Computed properties of Ba2SnTe4 (I4/mmm)

This crystal was modelled from Ba2ZrTe4 (I4/mmm; itself made from Ba2HfS4 by substitution) by replacing Zr by Sn.

Structure relaxed by PBEsol in the program VASP. Relaxed separately: the machine-learned potential MACE-MPA-0.

Computing times, on virtual CPUs of a shared server
Method | k-points | One run
PBEsol (VASP) | 7×7×7 | 4.7 min on 1 CPU
MACE-MPA-0 | n/a | under 1 s on 1 CPU
One run is the wall time to compute the 7-atom cell from scratch, at fixed geometry with those k-points, plus any analysis of its bands, orbitals and charges, which differs between methods.

A machine-learned potential finds that this structure, once disturbed, distorts and gains at least 118 meV per atom. The density of states is a broadened average over interpolated bands, and can be 20% or more from the value at the Fermi level itself.

data_Ba2SnTe4
_symmetry_space_group_name_H-M 'I4/mmm'
_symmetry_Int_Tables_number 139
_cell_length_a 5.645
_cell_length_b 5.645
_cell_length_c 17.14
_cell_angle_alpha 90
_cell_angle_beta 90
_cell_angle_gamma 90
loop_
_atom_site_label
_atom_site_fract_x
_atom_site_fract_y
_atom_site_fract_z
Sn1 0 0 0
Te1 0 0.5 0
Te2 0 0 0.1718
Ba1 0 0 0.3662

At 0 K, MACE-MPA-0 finds it unstable, with imaginary vibration at the zone centre (down to 36i cm⁻¹).

Property | Method and value
Formation energy (eV/atom) | PBEsol gives −0.886, MACE-MPA-0 gives −0.931
Volume per atom (Å³) | PBEsol gives 39.01, MACE-MPA-0 gives 41.60
Density of states at E_F (states/eV per atom) | PBEsol gives 0.75

It has no band gap in PBEsol, and the states at the Fermi level are mainly Te p.